Relaxed structures: ZrNBr

Biaxial strain was applied to a sheet of ZrNBr in its plane. Positive strain is tensile. Only the atoms relaxed in the strained cells.

A sheet of ZrNBr, -2% biaxial strain in its plane, relaxed in LDA (VASP):
6
Lattice="0 3.9878 0 -3.4946 0 0 0 0 18.9412" pbc="T T F"
Br 0 0 6.479
Zr -1.747 0 8.556
N -1.747 1.994 9.195
N 0 0 9.746
Zr 0 1.994 10.385
Br -1.747 1.994 12.462

A sheet of ZrNBr, -1% biaxial strain in its plane, relaxed in LDA (VASP):
6
Lattice="0 4.0285 0 -3.5303 0 0 0 0 18.9412" pbc="T T F"
Br 0 0 6.505
Zr -1.765 0 8.575
N -1.765 2.014 9.194
N 0 0 9.747
Zr 0 2.014 10.366
Br -1.765 2.014 12.436

A sheet of ZrNBr, +1% biaxial strain in its plane, relaxed in LDA (VASP):
6
Lattice="0 4.1098 0 -3.6016 0 0 0 0 18.9412" pbc="T T F"
Br 0 0 6.557
Zr -1.801 0 8.611
N -1.801 2.055 9.191
N 0 0 9.75
Zr 0 2.055 10.33
Br -1.801 2.055 12.384

A sheet of ZrNBr, +2% biaxial strain in its plane, relaxed in LDA (VASP):
6
Lattice="0 4.1505 0 -3.6372 0 0 0 0 18.9412" pbc="T T F"
Br 0 0 6.582
Zr -1.819 0 8.63
N -1.819 2.075 9.19
N 0 0 9.751
Zr 0 2.075 10.312
Br -1.819 2.075 12.359
